Monoclinic MgBe5B4O12 from first principles

MgBe5B4O12 was derived from Mg3B2O6 (Pnnm) by replacing 83.3% of the Mg by Be in an ordered pattern.

Structure relaxed by PBEsol in the program VASP. Also run on that structure: the hybrid HSE06@PBE (GPAW). Relaxed separately: the machine-learned potential MACE-MPA-0.

Computing times, on virtual CPUs of a shared server
Method | k-points | One run
PBEsol (VASP) | 5×4×3 | not given
r2SCAN (VASP) | 5×4×3 | not given
HSE06@PBE (GPAW) | 3×2×2 | 2 min on 4 CPUs
MACE-MPA-0 | n/a | 1.2 s on 1 CPU
One run is the wall time to compute the 22-atom cell from scratch, at fixed geometry with those k-points, plus any analysis of its bands, orbitals and charges, which differs between methods.

A machine-learned potential finds that this structure, once disturbed, distorts and gains at least 132 meV per atom. The HSE06@PBE k-mesh misses a band edge, which was reached by a step of 0.31 eV along the PBEsol bands.

The crystal is monoclinic (P2/m). Its primitive cell in POSCAR format:
MgBe5B4O12
1.0
0 -4.3225 0.3105
0 -0.3742 4.8239
-7.7654 0 0
B O Be Mg
4 12 5 1
Direct
0.1146 0.167 0.5
0.4529 0.7443 0
0.8854 0.833 0.5
0.5471 0.2557 0
0.2784 0.8274 0.1465
0.7691 0.7128 0.3431
0.2784 0.8274 0.8535
0.7216 0.1726 0.8535
0.7691 0.7128 0.6569
0.2309 0.2872 0.6569
0.2315 0.3424 0
0.7811 0.1434 0.5
0.2189 0.8566 0.5
0.7685 0.6576 0
0.7216 0.1726 0.1465
0.2309 0.2872 0.3431
0 0.5 0.8006
0.5 0 0.7291
0 0.5 0.1994
0.5 0 0.2709
0 0 0
0.5 0.5 0.5

At 0 K, MACE-MPA-0 finds it unstable, with imaginary vibration at the zone centre (down to 305i cm⁻¹).

Band gap (eV): PBEsol gives 5.17, HSE06@PBE gives 7.34
Formation energy (eV/atom): PBEsol gives −2.447, MACE-MPA-0 gives −2.489
Volume per atom (Å³): PBEsol gives 7.32, MACE-MPA-0 gives 7.58
Harmonic-mean hole mass (m_e): PBEsol gives 1.81

In PBEsol the gap is direct; the valence edge is mainly O p.